TiIrAg2 (P4/mmm)

This crystal was derived from TiIrPt2 (P4/mmm) by replacing Pt by Ag.

Structure relaxed by r2SCAN in our DFT code. Also run on that structure: the hybrid HSE06 (our DFT code).

Computing times, on virtual CPUs of a shared Intel Xeon server
Method | k-points | One run
r2SCAN (our DFT code) | 9×9×9 | 49 s on 1 CPU
r2SCAN+SOC (VASP) | 9×9×9 | not given
rMS-RPBEl (VASP) | 9×9×9 | not given
SCAN (VASP) | 9×9×9 | not given
HSE06 (our DFT code) | 7×7×7 | 91 s on 4 CPUs
HSE12s (our DFT code) | 7×7×7 | 89 s on 4 CPUs
PBEsol+DMFT (w2dynamics) | 14×14×12 | not given
One run is the wall time to compute the 4-atom cell from scratch, at fixed geometry with those k-points, plus any analysis of its bands, orbitals and charges, which differs between methods. DMFT's k-points and times are for primitive cells, which can have fewer atoms, and one run covers its bands and all the iterations of its loop.

A machine-learned potential finds that this structure, once disturbed, distorts and gains at least 11 meV per atom. r2SCAN tends to overstate a metal's moments. The plasma energy is the unscreened one, from the bands' slopes on the Fermi surface, which was sampled on a fine grid of its own, and not on the k-mesh. It is not the plasmon's energy, which is shifted by transitions between bands. Among metals that have been measured, Drude fits to optical data mostly come within 10% of such values for simple and noble metals. They are up to about 40% lower for transition metals and their compounds, and lower still for strongly correlated ones. The mean over directions is a root mean square. Spin-orbit coupling can matter with Ir: in tests on metals with 5d elements, it lowered the plasma energy by 5% typically and 17% at most. HSE06 tends to make a metal's bands too wide and its moments too large, so a GGA is often nearer to measurement. Bulk TiIrAg2 was computed with parallel spins. At its relaxed geometry under PBEsol, one antiparallel start ends within 15 meV per magnetic atom, so the true order is left open. That test may not hold for r2SCAN, which finds much larger moments.

The crystal is tetragonal, P4/mmm (No. 123), with a = 3.774 Å, c = 4.470 Å. Its sites are Ti 1a (0, 0, 0); Ir 1c (1/2, 1/2, 0); Ag 2e (0, 1/2, 1/2).

At 0 K, PBEsol in our DFT code finds no imaginary vibration at the zone centre, though the machine-learned potential PET-OMat-S finds it unstable, with imaginary vibration in a supercell of 32 atoms (down to 43i cm⁻¹).

Method | Formation energy (eV/atom) | Spin moment per atom (μB) | Volume per atom (Å³) | Drude plasma energy (mean over directions), in eV
r2SCAN | −0.071 | 0.20 | 15.91 | 3.92
HSE06 | n/a | 0.27 | n/a | n/a

It has no band gap in r2SCAN. It has none in HSE06 or HSE12s either. All-electron LDA in the program FLEUR disagrees on the spin moment per atom, giving 0.00 μB. LDA in the program VASP disagrees on the spin moment per atom, giving 0.02 μB. Dynamical mean-field theory (PBEsol+DMFT in w2dynamics; U = 3.7 eV and J = 0.57 eV on Ti d) describes the paramagnet at 600 K. Such results depend on U and J. The paramagnet is a Fermi liquid. It has a mass enhancement of 1.3 and no large unscreened d moment.